Crystal record: TiMo2NbC4 (C2/m)

The starting structure is that of TiVC2 (R-3m), with half of the Ti replaced by Nb and V replaced by Mo in one ordered arrangement.

Structure relaxed by r2SCAN in our DFT code. Relaxed separately: PBEsol (our DFT code) and the machine-learned potential PET-OMAD-S.

Computing times, on virtual CPUs of a shared AMD EPYC server
Method | k-points | One run
r2SCAN (our DFT code) | 14×14×8 | 2.3 min on 1 CPU
r2SCAN (VASP) | 14×14×8 | not given
PBEsol (our DFT code) | 14×14×8 | 46 s on 2 CPUs
r2SCAN+SOC (our DFT code) | 14×14×8 | 76 s on 6 CPUs
HSE06 (our DFT code) | 13×13×8 | 53 s on 12 CPUs
PET-OMAD-S | n/a | under 1 s on 1 CPU
One run is the wall time to compute the 8-atom cell from scratch, at fixed geometry with those k-points, plus any analysis of its bands, orbitals and charges, which differs between methods.

The formation energy's elemental references include diamond-cubic C. The density of states is a broadened average over interpolated bands, and can be 20% or more from the value at the Fermi level itself.

The crystal is monoclinic (C2/m). Its primitive cell in POSCAR format:
TiMo2NbC4
1.0
5.1315 -1.5431 0.0134
5.1315 1.5431 0.0134
-0.9131 0 5.3017
C Ti Nb Mo
4 1 1 2
Direct
0.119 0.119 0.875
0.881 0.881 0.125
0.6292 0.6292 0.3734
0.3708 0.3708 0.6266
0.5 0.5 0
0 0 0.5
0.7508 0.7508 0.773
0.2492 0.2492 0.227

Property | Method and value
Formation energy (eV/atom) | r2SCAN gives −0.463, PBEsol gives −0.426, PET-OMAD-S gives −0.406
Volume per atom (Å³) | r2SCAN gives 10.50, PBEsol gives 10.28, PET-OMAD-S gives 10.30
Bulk modulus (GPa) | PBEsol gives 326, PET-OMAD-S gives 293
Density of states at E_F (states/eV per atom) | r2SCAN gives 0.25, PBEsol gives 0.27
Shear modulus (GPa) | PBEsol gives 215, PET-OMAD-S gives 167
Debye temperature from elasticity (K) | PBEsol gives 803, PET-OMAD-S gives 710

It has no band gap in r2SCAN. It has none in HSE06 either.

At 0 K, PBEsol finds no imaginary vibration at the zone centre, though PET-OMAD-S finds it unstable, with imaginary vibration in a supercell of 64 atoms (down to 100i cm⁻¹).